Sc7YN8 (C2/m)

This crystal was derived from Sc7InN8 (C2/m; itself made from ScN by substitution) by replacing In by Y.

The DFT code relaxed the cell in PBE, with the DFT code's soft PAW datasets, plane waves to 420 eV, Gaussian smearing of 0.02 eV. That geometry also served for the hybrid r2SCAN0 and r2SCAN. A copy was also relaxed with the machine-learned potential PET-OMat-S.

Computing times, on virtual CPUs of a shared Intel Xeon (Granite Rapids) server
Method | k-points | One run
PBE | 9×9×3 | 2.8 min on 1 CPU
r2SCAN | 9×9×3 | 96 s on 1 CPU
r2SCAN0 | 5×5×2 | 4.6 min on 4 CPUs
PET-OMat-S | n/a | under 1 s on 1 CPU
One run is the wall time to compute the 16-atom cell from scratch, at fixed geometry with those k-points, plus any analysis of its bands, orbitals and charges, which differs between methods.

The r2SCAN0 k-mesh misses a band edge, which was reached by a step of 0.60 eV along the PBE bands.

The crystal is monoclinic (C2/m). Its primitive cell in extended XYZ format, in Å:
16
Lattice="5.3515 -1.6139 -0.002 5.3515 1.6139 -0.002 -1.9502 0 11.0277" pbc="T T T"
N 0.967 0 2.035
N 8.742 0 3.357
N 5.91 0 4.755
N 2.843 0 6.268
N 0.011 0 7.667
N 7.786 0 8.989
N 4.858 0 10.347
N 3.895 0 0.676
Sc 0 0 0
Sc 7.778 0 1.353
Sc 4.857 0 2.691
Sc 1.923 0 4.075
Sc 6.83 0 6.949
Sc 3.896 0 8.333
Sc 0.974 0 9.67
Y -0.975 0 5.514

Y has 6 N at 2.35 to 2.37 Å; Sc has 6 N at 2.22 to 2.38 Å.

At 0 K, PET-OMat-S finds no imaginary vibration in a supercell of 64 atoms.

Property | Method and value
Band gap (eV) | PBE gives 0.02, r2SCAN0 gives 1.86, r2SCAN gives 0.38
Formation energy (eV/atom) | PBE gives −1.850, PET-OMat-S gives −1.924
Volume per atom (Å³) | PBE gives 11.90, PET-OMat-S gives 11.94
Bulk modulus (GPa) | PET-OMat-S gives 186
Harmonic-mean hole mass (m_e) | r2SCAN gives 0.35